Cubic ScCoCuIn from first principles

The starting structure is a calculated one from the Open Quantum Materials Database.

The geometry is from PBEsol (our DFT code, 420 eV cutoff) under symmetry constraints. Single-point runs followed with the hybrid HSE06 (our DFT code) and r2SCAN (VASP). Values from the machine-learned potential MACE-MPA-0 follow a separate relaxation.

Computing times, on virtual CPUs of a shared AMD EPYC server
Method | k-points | One run
PBEsol (our DFT code) | 11×11×11 | 43 s on 1 CPU
r2SCAN (VASP) | 11×11×11 | not given
HSE06 (our DFT code) | 10×10×10 | 62 s on 12 CPUs
MACE-MPA-0 | n/a | under 1 s on 1 CPU
One run is the wall time to compute the 4-atom cell from scratch, at fixed geometry with those k-points, plus any analysis of its bands, orbitals and charges, which differs between methods.

The Fermi velocity is from interpolated bands, which at times puts it 10 to 20% too low. HSE06 tends to make a metal's bands too wide and its moments too large, so a GGA is often nearer to measurement. The density of states is a broadened average over interpolated bands, and can be 20% or more from the value at the Fermi level itself. The spins were started parallel, and another order may lie lower.

The crystal is cubic, F-43m (No. 216), with a = 6.229 Å. Its sites are Sc 4a (0, 0, 0); Co 4c (1/4, 1/4, 1/4); Cu 4d (1/4, 1/4, 3/4); In 4b (0, 0, 1/2).

Formation energy (eV/atom): PBEsol gives −0.244, MACE-MPA-0 gives −0.225
Spin moment per atom (μB): PBEsol gives 0.04, HSE06 gives 0.44, r2SCAN gives 0.40
Volume per atom (Å³): PBEsol gives 15.11, MACE-MPA-0 gives 15.75
Bulk modulus (GPa): PBEsol gives 124, MACE-MPA-0 gives 107
Density of states at E_F (states/eV per atom): PBEsol gives 0.77, HSE06 gives 0.22, r2SCAN gives 0.37
Shear modulus (GPa): PBEsol gives 52, MACE-MPA-0 gives 42
Debye temperature from elasticity (K): PBEsol gives 350, MACE-MPA-0 gives 317
Highest phonon at Γ (cm⁻¹): PBEsol gives 246, MACE-MPA-0 gives 203
Mean Fermi velocity (10⁵ m/s): PBEsol gives 3.8, r2SCAN gives 4.8

It has no band gap in PBEsol. It has none in HSE06 either. With 15×15×15 k-points in place of 11×11×11, PBEsol gives a spin moment per atom of 0.08 μB.

At 0 K, PBEsol finds no imaginary vibration at the zone centre.